Tetragonal La2IrCuSb4 from first principles

This crystal was derived from La2CoCuSb4 (P-4m2; itself made from LaCuSb2 by substitution) by replacing Co by Ir.

VASP relaxed the cell in PBE, with PBE PAW potentials (Cu, Sb, La, Ir), a 500 eV cutoff, Gaussian smearing of 0.1 eV. A copy was also relaxed with the machine-learned potential PET-OMat-S.

Computing times, on virtual CPUs of a shared server
Method | k-points | One run
PBE (VASP) | 9×9×4 | 5.3 min on 2 CPUs
PET-OMat-S | n/a | under 1 s on 1 CPU
One run is the wall time to compute the 8-atom cell from scratch, at fixed geometry with those k-points, plus any analysis of its bands, orbitals and charges, which differs between methods.

A machine-learned potential finds that this structure, once disturbed, distorts and gains at least 5 meV per atom. The density of states is a broadened average over interpolated bands, and can be 20% or more from the value at the Fermi level itself.

The crystal is tetragonal (P-4m2). Its primitive cell in POSCAR format:
La2IrCuSb4
1.0
4.5019 0 0
0 4.5019 0
0 0 10.0872
Ir Cu Sb La
1 1 4 2
Direct
0.5 0.5 0.5
0 0 0.5
0.5 0.5 0
0 0 0
0 0.5 0.3579
0.5 0 0.6421
0 0.5 0.7435
0.5 0 0.2565

Property | Method and value
Formation energy (eV/atom) | PBE gives −0.687, PET-OMat-S gives −0.692
Volume per atom (Å³) | PBE gives 25.55, PET-OMat-S gives 25.43
Density of states at E_F (states/eV per atom) | PBE gives 0.65

It has no band gap in PBE.

At 0 K, PET-OMat-S finds it unstable, with imaginary vibration at the zone centre (down to 31i cm⁻¹).